Computed properties of Mg3RuRh2Sn3 (P-62m)

The starting structure is a calculated one from the Alexandria database (agm004504046).

r2SCAN: meta-GGA DFT (our DFT code), gave the structure
HSE06: hybrid DFT (our DFT code), at the r2SCAN geometry
PBEsol: plane-wave DFT (our DFT code), relaxed for itself
PET-OMat-S: machine-learned potential, relaxed for itself

Computing times, on virtual CPUs of a shared AMD EPYC server
Method | k-points | One run
r2SCAN (our DFT code) | 5×5×10 | 64 s on 1 CPU
r2SCAN (VASP) | 5×5×10 | not given
PBEsol (our DFT code) | 5×5×10 | 36 s on 1 CPU
rMS-RPBEl (VASP) | 5×5×10 | not given
r2SCAN+D3(BJ)-ATM (our DFT code) | 5×5×10 | 41 s on 1 CPU
HSE06 (our DFT code) | 5×5×10 | 81 s on 6 CPUs
HISS (our DFT code) | 5×5×10 | 76 s on 6 CPUs
PET-OMat-S | n/a | under 1 s on 1 CPU
One run is the wall time to compute the 9-atom cell from scratch, at fixed geometry with those k-points, plus any analysis of its bands, orbitals and charges, which differs between methods.

HSE06 tends to make a metal's bands too wide and its moments too large, so a GGA is often nearer to measurement. The density of states is a broadened average over interpolated bands, and can be 20% or more from the value at the Fermi level itself.

The crystal is hexagonal (P-62m). Its primitive cell in extended XYZ format, in Å:
9
Lattice="7.5394 0 0 -3.7697 6.5293 0 0 0 3.272" pbc="T T T"
Mg -2.32 4.019 0
Mg 4.64 0 0
Mg 1.449 2.511 0
Ru 0 0 0
Rh 3.77 2.176 1.636
Rh 0 4.353 1.636
Sn -1.077 1.866 1.636
Sn 2.154 0 1.636
Sn 2.693 4.664 1.636

Property | Method and value
Formation energy (eV/atom) | r2SCAN gives −0.375, PBEsol gives −0.382, PET-OMat-S gives −0.370
Volume per atom (Å³) | r2SCAN gives 17.90, PBEsol gives 17.66, PET-OMat-S gives 18.35
Bulk modulus (GPa) | PBEsol gives 115, PET-OMat-S gives 101
Density of states at E_F (states/eV per atom) | r2SCAN gives 0.39, HSE06 gives 0.32, PBEsol gives 0.43
Shear modulus (GPa) | PBEsol gives 48, PET-OMat-S gives 42
Debye temperature from elasticity (K) | PBEsol gives 321, PET-OMat-S gives 299
Highest phonon at Γ (cm⁻¹) | PBEsol gives 277, PET-OMat-S gives 264

It has no band gap in r2SCAN. It has none in HSE06 or HISS either. With 7×7×13 k-points in place of 5×5×10, r2SCAN gives a density of states at E_F of 0.43 states/eV per atom.

At 0 K, PBEsol finds no imaginary vibration at the zone centre.